Relaxed structures: GeSiN2O

In GeSiN2O, one Si atom in 6 was replaced by B or In. All runs used one cell of 30 atoms, in which the atoms and the lattice relaxed.

B substituting for Si in GeSiN2O (Cm), 1 in 6, spin-polarized, relaxed in PBE (VASP):
30
Lattice="-2.8319 -4.539 -5.0195 -2.8282 4.5249 -5.0088 5.5845 -0.0036 -4.9713" pbc="T T T"
O 1.028 -0.008 -11.551
Si 0.834 -1.592 -11.157
Si 0.869 1.566 -11.124
N 0.749 -1.799 -9.455
N 0.735 1.802 -9.428
O -1.549 0.005 -8.8
Ge 1.972 2.928 -8.672
Ge 1.949 -2.913 -8.618
Ge -0.875 -1.63 -8.617
Ge -0.894 1.648 -8.584
N -3.451 -2.5 -6.892
N 2.205 -2.412 -6.851
N -0.631 -2.183 -6.871
N 2.145 2.465 -6.872
N -0.742 2.163 -6.798
N -3.337 2.431 -6.821
O 0.911 0.017 -6.576
Si -1.95 -3.089 -6.159
Si 0.841 -1.576 -6.156
Si 0.81 1.606 -6.151
B -1.973 2.956 -6.14
N -2.032 2.722 -4.594
N -2.006 -2.753 -4.458
N 0.775 -1.78 -4.46
N 0.782 1.794 -4.451
O -1.543 -0.007 -3.859
O 4.077 0.016 -3.833
Ge -0.871 1.634 -3.677
Ge -0.827 -1.608 -3.595
O 0.98 -0.144 -1.493

In substituting for Si in GeSiN2O (Cm), 1 in 6, spin-polarized, relaxed in PBE (VASP):
30
Lattice="-2.8837 -4.657 -5.097 -2.8954 4.7245 -5.1516 5.7531 0.0227 -5.1094" pbc="T T T"
O 0.948 0.052 -11.686
Si 0.79 1.675 -11.453
Si 0.833 -1.561 -11.375
N 0.758 2.02 -9.757
N 0.751 -1.917 -9.673
O -1.434 0.015 -9.28
Ge -0.842 1.651 -8.903
Ge 1.998 -2.996 -8.844
Ge -0.878 -1.617 -8.846
Ge 1.968 3.023 -8.757
N -0.493 1.956 -7.15
N -3.708 2.496 -7.147
N 2.147 -2.561 -7.024
N -3.551 -2.401 -6.979
N -0.684 -1.863 -6.996
N 2.2 2.551 -6.965
O 1.294 -0.02 -6.471
Si -1.995 -2.844 -6.326
Si 0.891 -1.594 -6.254
Si 0.93 1.575 -6.268
In -1.893 3.223 -6.275
N -2.142 -2.711 -4.608
N 0.76 -1.992 -4.561
N 0.73 1.971 -4.573
N -2.101 2.802 -4.286
O -1.419 -0.006 -3.925
O 4.332 -0.021 -3.944
Ge -0.878 -1.702 -3.733
Ge -0.844 1.655 -3.635
O 1.18 0.36 -1.864
